Relaxed structures: BaAg4As2

In BaAg4As2, one As atom in 8 was replaced by Si, S or Se. All runs used one cell of 28 atoms, in which the atoms and the lattice relaxed.

BaAg4As2 (P42/mnm), relaxed in HSEsol:
{"group": "P4_2/mnm", "cell": {"a": 8.196, "c": 4.325}, "sites": [["Ag", "8i", 0.087, 0.3406, 0.5], ["As", "4f", 0.2184, 0.7816, 0.5], ["Ba", "2a", 0, 0, 0]]}

BaAg4As2 (P42/mnm), relaxed in HSE06:
{"group": "P4_2/mnm", "cell": {"a": 8.323, "c": 4.393}, "sites": [["Ag", "8i", 0.0864, 0.339, 0.5], ["As", "4f", 0.2187, 0.7813, 0.5], ["Ba", "2a", 0, 0, 0]]}

Si substituting for As in BaAg4As2 (P42/mnm), 1 in 8, relaxed in r2SCAN:
{"group": "Imm2", "cell": {"a": 8.674, "b": 11.691, "c": 11.827}, "sites": [["Ag", "4d", 0, 0.2024, 0.373], ["Ag", "4d", 0, 0.2171, 0.6302], ["Ag", "4d", 0, 0.2829, 0.1291], ["Ag", "4d", 0, 0.2874, 0.8709], ["Ag", "8e", 0.2395, 0.1238, 0.2139], ["Ag", "8e", 0.2492, 0.3693, 0.286], ["As", "2a", 0, 0, 0.7176], ["As", "2b", 0, 0.5, 0.2195], ["As", "2b", 0, 0.5, 0.7791], ["As", "8e", 0.2486, 0.2816, 0.4995], ["Ba", "2a", 0, 0, 0.9933], ["Ba", "2b", 0, 0.5, 0.5004], ["Ba", "4c", 0.2469, 0.5, 0.003], ["Si", "2a", 0, 0, 0.2797]]}

Si substituting for As in BaAg4As2 (P42/mnm), 1 in 8, relaxed in PBEsol:
{"group": "Imm2", "cell": {"a": 8.541, "b": 11.521, "c": 11.632}, "sites": [["Ag", "4d", 0, 0.205, 0.6274], ["Ag", "4d", 0, 0.2176, 0.3699], ["Ag", "4d", 0, 0.2829, 0.8714], ["Ag", "4d", 0, 0.2866, 0.1288], ["Ag", "8e", 0.2412, 0.1245, 0.7851], ["Ag", "8e", 0.2491, 0.3698, 0.7147], ["As", "2a", 0, 0, 0.2824], ["As", "2b", 0, 0.5, 0.2204], ["As", "2b", 0, 0.5, 0.7809], ["As", "8e", 0.2486, 0.2818, 0.5004], ["Ba", "2a", 0, 0, 0.0061], ["Ba", "2b", 0, 0.5, 0.4994], ["Ba", "4c", 0.2475, 0.5, 0.9972], ["Si", "2a", 0, 0, 0.7204]]}

Si substituting for As in BaAg4As2 (P42/mnm), 1 in 8, relaxed in HSE06:
{"group": "Imm2", "cell": {"a": 8.722, "b": 11.716, "c": 11.843}, "sites": [["Ag", "4d", 0, 0.2022, 0.3745], ["Ag", "4d", 0, 0.2153, 0.6278], ["Ag", "4d", 0, 0.2837, 0.1273], ["Ag", "4d", 0, 0.2888, 0.8731], ["Ag", "8e", 0.2404, 0.1231, 0.2128], ["Ag", "8e", 0.2491, 0.372, 0.2877], ["As", "2a", 0, 0, 0.718], ["As", "2b", 0, 0.5, 0.2189], ["As", "2b", 0, 0.5, 0.7784], ["As", "8e", 0.2487, 0.2814, 0.4992], ["Ba", "2a", 0, 0, 0.9942], ["Ba", "2b", 0, 0.5, 0.5005], ["Ba", "4c", 0.2472, 0.5, 0.0028], ["Si", "2a", 0, 0, 0.2799]]}

S substituting for As in BaAg4As2 (P42/mnm), 1 in 8, relaxed in r2SCAN:
{"group": "Imm2", "cell": {"a": 8.74, "b": 11.824, "c": 11.658}, "sites": [["Ag", "4d", 0, 0.2085, 0.3756], ["Ag", "4d", 0, 0.2194, 0.633], ["Ag", "4d", 0, 0.2828, 0.1269], ["Ag", "4d", 0, 0.288, 0.8729], ["Ag", "8e", 0.2408, 0.3658, 0.2841], ["Ag", "8e", 0.249, 0.374, 0.7142], ["As", "2a", 0, 0, 0.279], ["As", "2b", 0, 0.5, 0.2164], ["As", "2b", 0, 0.5, 0.7853], ["As", "8e", 0.2492, 0.2176, 0.0005], ["Ba", "2a", 0, 0, 0.9896], ["Ba", "2b", 0, 0.5, 0.5007], ["Ba", "4c", 0.2468, 0, 0.5036], ["S", "2a", 0, 0, 0.7097]]}

S substituting for As in BaAg4As2 (P42/mnm), 1 in 8, relaxed in PBEsol:
{"group": "Imm2", "cell": {"a": 8.593, "b": 11.633, "c": 11.483}, "sites": [["Ag", "4d", 0, 0.2099, 0.6251], ["Ag", "4d", 0, 0.2177, 0.3678], ["Ag", "4d", 0, 0.2828, 0.8725], ["Ag", "4d", 0, 0.2872, 0.1268], ["Ag", "8e", 0.244, 0.3682, 0.7162], ["Ag", "8e", 0.2489, 0.3735, 0.2853], ["As", "2a", 0, 0, 0.721], ["As", "2b", 0, 0.5, 0.2144], ["As", "2b", 0, 0.5, 0.7839], ["As", "8e", 0.2494, 0.2175, 0.9998], ["Ba", "2a", 0, 0, 0.0096], ["Ba", "2b", 0, 0.5, 0.4993], ["Ba", "4c", 0.2465, 0, 0.4965], ["S", "2a", 0, 0, 0.2893]]}

S substituting for As in BaAg4As2 (P42/mnm), 1 in 8, relaxed in HSE06:
{"group": "Imm2", "cell": {"a": 8.793, "b": 11.833, "c": 11.676}, "sites": [["Ag", "4d", 0, 0.2076, 0.6227], ["Ag", "4d", 0, 0.2185, 0.3691], ["Ag", "4d", 0, 0.2841, 0.8748], ["Ag", "4d", 0, 0.2897, 0.1256], ["Ag", "8e", 0.2406, 0.3688, 0.7144], ["Ag", "8e", 0.2495, 0.3751, 0.2867], ["As", "2a", 0, 0, 0.7206], ["As", "2b", 0, 0.5, 0.216], ["As", "2b", 0, 0.5, 0.784], ["As", "8e", 0.249, 0.2181, 0.9998], ["Ba", "2a", 0, 0, 0.0092], ["Ba", "2b", 0, 0.5, 0.4988], ["Ba", "4c", 0.2471, 0, 0.4969], ["S", "2a", 0, 0, 0.2899]]}

Se substituting for As in BaAg4As2 (P42/mnm), 1 in 8, relaxed in r2SCAN:
{"group": "Imm2", "cell": {"a": 8.767, "b": 11.837, "c": 11.71}, "sites": [["Ag", "4d", 0, 0.2085, 0.6242], ["Ag", "4d", 0, 0.2235, 0.3692], ["Ag", "4d", 0, 0.2828, 0.8734], ["Ag", "4d", 0, 0.2874, 0.128], ["Ag", "8e", 0.2378, 0.3647, 0.7149], ["Ag", "8e", 0.2496, 0.3741, 0.2859], ["As", "2a", 0, 0, 0.7189], ["As", "2b", 0, 0.5, 0.2166], ["As", "2b", 0, 0.5, 0.7843], ["As", "8e", 0.2486, 0.2174, 0.9995], ["Ba", "2a", 0, 0, 0.0051], ["Ba", "2b", 0, 0.5, 0.5001], ["Ba", "4c", 0.2499, 0.5, 0.9988], ["Se", "2a", 0, 0, 0.287]]}

Se substituting for As in BaAg4As2 (P42/mnm), 1 in 8, relaxed in PBEsol:
{"group": "Imm2", "cell": {"a": 8.615, "b": 11.65, "c": 11.535}, "sites": [["Ag", "4d", 0, 0.21, 0.6249], ["Ag", "4d", 0, 0.2219, 0.3696], ["Ag", "4d", 0, 0.2828, 0.8729], ["Ag", "4d", 0, 0.2866, 0.1278], ["Ag", "8e", 0.2408, 0.3668, 0.7153], ["Ag", "8e", 0.2497, 0.3738, 0.2853], ["As", "2a", 0, 0, 0.7187], ["As", "2b", 0, 0.5, 0.2163], ["As", "2b", 0, 0.5, 0.7845], ["As", "8e", 0.2488, 0.2173, 0.9998], ["Ba", "2a", 0, 0, 0.0045], ["Ba", "2b", 0, 0.5, 0.5], ["Ba", "4c", 0.2498, 0, 0.4989], ["Se", "2a", 0, 0, 0.286]]}

Se substituting for As in BaAg4As2 (P42/mnm), 1 in 8, relaxed in HSEsol:
{"group": "Imm2", "cell": {"a": 8.67, "b": 11.665, "c": 11.561}, "sites": [["Ag", "4d", 0, 0.2091, 0.6236], ["Ag", "4d", 0, 0.2222, 0.3707], ["Ag", "4d", 0, 0.2834, 0.8742], ["Ag", "4d", 0, 0.2878, 0.1267], ["Ag", "8e", 0.2395, 0.3679, 0.7144], ["Ag", "8e", 0.2499, 0.3746, 0.2859], ["As", "2a", 0, 0, 0.7187], ["As", "2b", 0, 0.5, 0.217], ["As", "2b", 0, 0.5, 0.7849], ["As", "8e", 0.2487, 0.2175, 0.9998], ["Ba", "2a", 0, 0, 0.0042], ["Ba", "2b", 0, 0.5, 0.4997], ["Ba", "4c", 0.25, 0.5, 0.9992], ["Se", "2a", 0, 0, 0.2863]]}

Se substituting for As in BaAg4As2 (P42/mnm), 1 in 8, relaxed in HSE06:
{"group": "Imm2", "cell": {"a": 8.825, "b": 11.84, "c": 11.728}, "sites": [["Ag", "4d", 0, 0.2078, 0.3773], ["Ag", "4d", 0, 0.2222, 0.6287], ["Ag", "4d", 0, 0.2843, 0.1248], ["Ag", "4d", 0, 0.2889, 0.8736], ["Ag", "8e", 0.2379, 0.3682, 0.2868], ["Ag", "8e", 0.25, 0.3751, 0.7132], ["As", "2a", 0, 0, 0.2811], ["As", "2b", 0, 0.5, 0.2153], ["As", "2b", 0, 0.5, 0.7825], ["As", "8e", 0.2486, 0.218, 0.0002], ["Ba", "2a", 0, 0, 0.996], ["Ba", "2b", 0, 0.5, 0.5006], ["Ba", "4c", 0.2498, 0.5, 0.0006], ["Se", "2a", 0, 0, 0.7135]]}
